InAl5Se5S (Cm)

This crystal was derived from InGa5Se5S (Cm; itself made from GaSe by substitution) by replacing Ga by Al.

How was it computed?
We optimised the atoms and lattice with plane-wave r2SCAN+D3(BJ) in VASP, keeping the symmetry. We then ran the hybrid HSE06+D3(BJ) (VASP) on the result. For comparison we relaxed it with rev-vdW-DF2 (VASP).

Computing times, on virtual CPUs of a shared Intel Xeon server
Method | k-points | One run
r2SCAN+D3(BJ) (VASP) | 7×7×7 | 4.7 min on 8 CPUs
rev-vdW-DF2 (VASP) | 7×7×7 | 3.2 min on 8 CPUs
mBJ (VASP) | 7×7×7 | 8.3 min on 4 CPUs
r2SCAN-L (VASP) | 7×7×7 | 5.6 min on 4 CPUs
HSE06+D3(BJ) (VASP) | 4×4×4 | 16 min on 16 CPUs
One run is the wall time to compute the 12-atom cell from scratch, at fixed geometry with those k-points, plus any analysis of its bands, orbitals and charges, which differs between methods.

The formation energy's elemental references include the S8 molecule.

Where are the atoms?
Monoclinic, Cm (No. 8), with a = 16.532 Å, b = 3.757 Å, c = 11.952 Å, β = 125.9°
S 2a (0.9053, 0, 0.5128)
Al 2a (0.9336, 0, 0.0164), 2a (0.7438, 0, 0.3226), 2a (0.6006, 0, 0.3515), 2a (0.2515, 0, 0.6854), 2a (0.0744, 0, 0.9837)
Se 2a (0.9831, 0, 0.2537), 2a (0.2448, 0, 0.1932), 2a (0.6373, 0, 0.5844), 2a (0.3151, 0, 0.9260), 2a (0.5825, 0, 0.8612)
In 2a (0.3919, 0, 0.6429)

What does the calculation predict?
Property | r2SCAN+D3(BJ) | HSE06+D3(BJ) | rev-vdW-DF2
Band gap (eV) | 1.54 | 1.92 | 1.18
Formation energy (eV/atom) | −0.816 | n/a | −0.727
Volume per atom (Å³) | 25.04 | n/a | 25.27
Harmonic-mean hole mass (m_e) | 0.49 | n/a | 0.39

In r2SCAN+D3(BJ) the gap is indirect; the valence edge is mainly Se p.

What is known of its stability?
At 0 K, the machine-learned potential PET-OMAD-S+D3(BJ) finds no imaginary vibration in a supercell of 24 atoms.